Relaxed structures: Cd4Te3Se

One point defect at a time was put into strained Cd4Te3Se: Cd vacancy (site 1 of 2); Cd vacancy (site 2 of 2); Te vacancy. The perfect cell has 32 atoms. Its lattice was held, and the atoms relaxed.

Cd4Te3Se (R3m), under -3% of biaxial strain in the (111) plane, relaxed in LDA (Quantum ESPRESSO):
{"group": "R3m", "cell": {"a": 8.675, "c": 11.25}, "sites": [["Cd", "3a", 0, 0, 0.0181], ["Cd", "9b", 0.0087, 0.5044, 0.9993], ["Se", "3a", 0, 0, 0.2498], ["Te", "9b", 0.1685, 0.3371, 0.578]]}

A neutral Cd vacancy (site 1 of 2) in Cd4Te3Se (R3m), under -3% of biaxial strain in the (111) plane, 32-atom cell, relaxed in LDA (Quantum ESPRESSO):
{"group": "R3m", "cell": {"a": 17.35, "c": 11.25}, "sites": [["Cd", "9b", 0.0016, 0.5008, 0.0148], ["Cd", "9b", 0.0865, 0.1731, 0.6788], ["Cd", "9b", 0.1536, 0.0768, 0.3325], ["Cd", "18c", 0.0919, 0.4237, 0.6615], ["Se", "3a", 0, 0, 0.2313], ["Se", "9b", 0.0003, 0.5002, 0.2491], ["Te", "9b", 0.0694, 0.1387, 0.9192], ["Te", "9b", 0.1666, 0.0833, 0.5791], ["Te", "18c", 0.0839, 0.4151, 0.9103]]}

A neutral Cd vacancy (site 2 of 2) in Cd4Te3Se (R3m), under -3% of biaxial strain in the (111) plane, 32-atom cell, relaxed in LDA (Quantum ESPRESSO):
31
Lattice="0 -10.0169 -3.7501 8.6749 5.0084 -3.7501 8.6749 -5.0084 3.7501" pbc="T T T"
Cd 8.674 -5.008 -7.193
Te 10.869 -8.343 -4.589
Te 12.66 -5.242 -4.589
Se 8.918 -5.149 -4.631
Cd 6.68 -6.168 -3.806
Cd 8.682 -2.701 -3.806
Cd 4.322 -10.108 -3.571
Cd 8.803 -9.922 -3.627
Cd 12.995 -2.663 -3.627
Cd 4.208 -2.429 -3.568
Cd 10.914 1.311 -3.571
Te 10.893 -6.289 -1.327
Se 8.651 -9.995 -0.979
Te 13.037 -9.979 -1.009
Te 6.489 -6.324 -1.01
Te 15.161 -6.301 -1.009
Te 2.185 -6.236 -0.962
Te 8.721 -2.458 -1.01
Se 12.982 -2.494 -0.979
Te 6.493 1.226 -0.962
Se 4.321 -2.495 -0.942
Cd 6.47 -11.165 -0.067
Cd 12.904 -0.021 -0.067
Cd 10.773 -11.217 -0.006
Cd 8.808 -7.523 -0.036
Cd 10.919 -3.867 -0.036
Cd 6.458 -3.728 -0.03
Cd 15.101 -3.721 -0.006
Te 8.698 -7.487 2.754
Te 6.536 -3.774 2.76
Te 10.833 -3.79 2.754

A neutral Te vacancy in Cd4Te3Se (R3m), under -3% of biaxial strain in the (111) plane, 32-atom cell, relaxed in LDA (Quantum ESPRESSO):
31
Lattice="0 -10.0169 -3.7501 8.6749 5.0084 -3.7501 8.6749 -5.0084 3.7501" pbc="T T T"
Cd 8.628 -4.981 -7.379
Se 8.538 -4.929 -4.727
Cd 10.72 -6.189 -4.372
Cd 6.472 -6.205 -3.64
Cd 8.61 -2.502 -3.64
Cd 8.662 -10.124 -3.461
Cd 13.099 -2.439 -3.461
Te 4.42 -9.945 -0.956
Te 2.199 -6.325 -0.992
Se 4.304 -2.485 -1.043
Te 10.823 1.145 -0.956
Te 6.577 1.258 -0.992
Se 8.727 -9.802 -0.852
Te 12.964 -9.771 -0.884
Te 6.751 -6.351 -0.875
Te 14.944 -6.342 -0.884
Te 8.875 -2.671 -0.875
Se 12.852 -2.657 -0.852
Cd 10.778 -11.227 -0.062
Cd 6.423 -3.709 -0.106
Cd 15.112 -3.72 -0.062
Cd 9.373 -7.19 -0.046
Cd 12.314 -7.11 0.048
Cd 10.913 -4.522 -0.046
Cd 2.256 -3.745 -0.003
Cd 4.371 -0.081 -0.003
Cd 6.669 -11.198 0.107
Cd 13.032 -0.176 0.107
Te 8.707 -7.491 2.713
Te 10.841 -3.795 2.713
Te 6.45 -3.724 2.726
